Relaxed structures: MoSSe

Sheets with different numbers of (100) layers were taken from layered MoSSe, stacked as in the bulk. Indices refer to the conventional cell of the ordered crystal (Pnma). On the hexagonal axes of the simpler crystal in which S and Se aren't told apart, (100) is of the type {0001}. Each sheet stands free in vacuum, and its atoms and in-plane lattice relaxed.

MoSSe (Pnma), relaxed in r2SCAN+D3(BJ):
{"group": "Pnma", "cell": {"a": 12.821, "b": 3.233, "c": 5.591}, "sites": [["Mo", "4c", 0.2497, 0.25, 0.9272], ["S", "4c", 0.1322, 0.25, 0.5934], ["Se", "4c", 0.1172, 0.75, 0.0944]]}

MoSSe (Pnma), relaxed in rVV10:
{"group": "Pnma", "cell": {"a": 12.923, "b": 3.284, "c": 5.677}, "sites": [["Mo", "4c", 0.2497, 0.25, 0.9299], ["S", "4c", 0.1317, 0.25, 0.5961], ["Se", "4c", 0.1156, 0.75, 0.0972]]}

MoSSe (Pnma), relaxed in r2SCAN+D3(BJ)-ATM:
{"group": "Pnma", "cell": {"a": 12.969, "b": 3.238, "c": 5.599}, "sites": [["Mo", "4c", 0.2497, 0.25, 0.9274], ["S", "4c", 0.1337, 0.25, 0.5937], ["Se", "4c", 0.1187, 0.75, 0.0946]]}

A sheet of MoSSe (Pnma), 1 layer, relaxed in r2SCAN+D3(BJ):
6
Lattice="5.5949 0 0 0 3.2363 0 0 0 16.4735" pbc="T T F"
Se 0.54 2.427 6.529
S 3.337 0.809 6.731
Mo 5.202 0.809 8.234
Mo 2.405 2.427 8.239
S 0.54 2.427 9.743
Se 3.337 0.809 9.944

A sheet of MoSSe (Pnma), 1 layer, relaxed in rVV10:
6
Lattice="5.6702 0 0 0 3.2809 0 0 0 16.4735" pbc="T T F"
Se 0.547 2.461 6.495
S 3.382 0.82 6.711
Mo 5.272 0.82 8.235
Mo 2.437 2.461 8.239
S 0.547 2.461 9.763
Se 3.382 0.82 9.978

A sheet of MoSSe (Pnma), 1 layer, relaxed in r2SCAN+D3(BJ)-ATM:
6
Lattice="5.5968 0 0 0 3.2375 0 0 0 16.4735" pbc="T T F"
Se 0.54 2.428 6.53
S 3.338 0.809 6.731
Mo 5.204 0.809 8.234
Mo 2.406 2.428 8.239
S 0.54 2.428 9.742
Se 3.338 0.809 9.944

A sheet of MoSSe (Pnma), 2 layers, relaxed in r2SCAN+D3(BJ):
12
Lattice="5.5935 0 0 0 3.2351 0 0 0 22.9354" pbc="T T F"
Se 0.533 2.426 6.546
S 3.33 0.809 6.748
Mo 5.196 0.809 8.25
Mo 2.396 2.426 8.257
S 0.531 2.426 9.763
Se 3.333 0.809 9.957
Se 2.261 2.426 12.979
S 5.062 0.809 13.172
Mo 3.197 0.809 14.678
Mo 0.398 2.426 14.685
S 2.264 2.426 16.187
Se 5.06 0.809 16.389

A sheet of MoSSe (Pnma), 2 layers, relaxed in rVV10:
12
Lattice="5.673 0 0 0 3.2823 0 0 0 22.9354" pbc="T T F"
Se 0.546 2.462 6.487
S 3.382 0.821 6.704
Mo 5.275 0.821 8.225
Mo 2.435 2.462 8.232
S 0.544 2.462 9.759
Se 3.386 0.821 9.966
Se 2.287 2.462 12.969
S 5.129 0.821 13.176
Mo 3.237 0.821 14.704
Mo 0.398 2.462 14.71
S 2.291 2.462 16.232
Se 5.127 0.821 16.448

A sheet of MoSSe (Pnma), 2 layers, relaxed in r2SCAN+D3(BJ)-ATM:
12
Lattice="5.598 0 0 0 3.2378 0 0 0 22.9354" pbc="T T F"
Se 0.529 2.428 6.513
S 3.328 0.809 6.715
Mo 5.195 0.809 8.216
Mo 2.394 2.428 8.223
S 0.527 2.428 9.729
Se 3.331 0.809 9.923
Se 2.267 2.428 13.012
S 5.071 0.809 13.207
Mo 3.204 0.809 14.712
Mo 0.403 2.428 14.719
S 2.27 2.428 16.221
Se 5.069 0.809 16.423

A sheet of MoSSe (Pnma), 3 layers, relaxed in r2SCAN+D3(BJ):
18
Lattice="5.5922 0 0 0 3.2343 0 0 0 29.3974" pbc="T T F"
Se 0.53 2.426 6.57
S 3.326 0.809 6.771
Mo 5.192 0.809 8.274
Mo 2.393 2.426 8.281
S 0.528 2.426 9.788
Se 3.33 0.809 9.981
Se 2.272 2.426 12.996
S 5.073 0.809 13.189
Mo 3.207 0.809 14.695
Mo 0.411 2.426 14.703
S 2.277 2.426 16.208
Se 5.068 0.809 16.401
Se 0.533 2.426 19.417
S 3.324 0.809 19.61
Mo 5.189 0.809 21.117
Mo 2.396 2.426 21.123
S 0.53 2.426 22.626
Se 3.327 0.809 22.828

A sheet of MoSSe (Pnma), 3 layers, relaxed in rVV10:
18
Lattice="5.6741 0 0 0 3.2827 0 0 0 29.3974" pbc="T T F"
Se 0.548 2.462 6.485
S 3.385 0.821 6.701
Mo 5.278 0.821 8.223
Mo 2.438 2.462 8.229
S 0.546 2.462 9.756
Se 3.388 0.821 9.963
Se 2.285 2.462 12.961
S 5.128 0.821 13.169
Mo 3.234 0.821 14.695
Mo 0.397 2.462 14.703
S 2.291 2.462 16.228
Se 5.122 0.821 16.436
Se 0.551 2.462 19.434
S 3.383 0.821 19.641
Mo 5.275 0.821 21.168
Mo 2.441 2.462 21.175
S 0.548 2.462 22.696
Se 3.385 0.821 22.912

A sheet of MoSSe (Pnma), 3 layers, relaxed in r2SCAN+D3(BJ)-ATM:
18
Lattice="5.5994 0 0 0 3.2384 0 0 0 29.3974" pbc="T T F"
Se 0.534 2.429 6.516
S 3.333 0.81 6.718
Mo 5.201 0.81 8.219
Mo 2.399 2.429 8.226
S 0.532 2.429 9.731
Se 3.336 0.81 9.926
Se 2.269 2.429 12.996
S 5.074 0.81 13.191
Mo 3.205 0.81 14.695
Mo 0.405 2.429 14.703
S 2.274 2.429 16.207
Se 5.069 0.81 16.402
Se 0.537 2.429 19.471
S 3.332 0.81 19.666
Mo 5.199 0.81 21.171
Mo 2.402 2.429 21.178
S 0.534 2.429 22.679
Se 3.334 0.81 22.881

A sheet of MoSSe (Pnma), 4 layers, relaxed in r2SCAN+D3(BJ):
24
Lattice="5.5919 0 0 0 3.234 0 0 0 35.8593" pbc="T T F"
Se 0.53 2.425 6.578
S 3.326 0.808 6.78
Mo 5.191 0.808 8.283
Mo 2.393 2.425 8.289
S 0.528 2.425 9.796
Se 3.329 0.808 9.989
Se 2.269 2.425 13.013
S 5.07 0.808 13.206
Mo 3.204 0.808 14.712
Mo 0.408 2.425 14.719
S 2.274 2.425 16.225
Se 5.065 0.808 16.418
Se 0.527 2.425 19.441
S 3.318 0.808 19.634
Mo 5.184 0.808 21.14
Mo 2.388 2.425 21.148
S 0.522 2.425 22.653
Se 3.323 0.808 22.846
Se 2.263 2.425 25.87
S 5.064 0.808 26.063
Mo 3.199 0.808 27.57
Mo 0.401 2.425 27.577
S 2.266 2.425 29.08
Se 5.062 0.808 29.281

A sheet of MoSSe (Pnma), 4 layers, relaxed in rVV10:
24
Lattice="5.6747 0 0 0 3.283 0 0 0 35.8593" pbc="T T F"
Se 0.548 2.462 6.483
S 3.385 0.821 6.7
Mo 5.278 0.821 8.221
Mo 2.438 2.462 8.227
S 0.546 2.462 9.754
Se 3.389 0.821 9.962
Se 2.284 2.462 12.959
S 5.128 0.821 13.166
Mo 3.234 0.821 14.692
Mo 0.396 2.462 14.7
S 2.29 2.462 16.226
Se 5.122 0.821 16.433
Se 0.553 2.462 19.426
S 3.384 0.821 19.634
Mo 5.278 0.821 21.159
Mo 2.441 2.462 21.167
S 0.547 2.462 22.693
Se 3.39 0.821 22.901
Se 2.286 2.462 25.898
S 5.129 0.821 26.105
Mo 3.237 0.821 27.632
Mo 0.396 2.462 27.638
S 2.29 2.462 29.16
Se 5.127 0.821 29.376

A sheet of MoSSe (Pnma), 4 layers, relaxed in r2SCAN+D3(BJ)-ATM:
24
Lattice="5.5988 0 0 0 3.2381 0 0 0 35.8593" pbc="T T F"
Se 0.531 2.429 6.487
S 3.33 0.81 6.689
Mo 5.198 0.81 8.191
Mo 2.396 2.429 8.197
S 0.529 2.429 9.703
Se 3.333 0.81 9.897
Se 2.27 2.429 12.983
S 5.074 0.81 13.178
Mo 3.205 0.81 14.683
Mo 0.406 2.429 14.691
S 2.274 2.429 16.195
Se 5.069 0.81 16.39
Se 0.53 2.429 19.469
S 3.324 0.81 19.664
Mo 5.193 0.81 21.169
Mo 2.393 2.429 21.177
S 0.525 2.429 22.681
Se 3.329 0.81 22.876
Se 2.266 2.429 25.962
S 5.07 0.81 26.157
Mo 3.203 0.81 27.662
Mo 0.401 2.429 27.669
S 2.269 2.429 29.17
Se 5.068 0.81 29.372
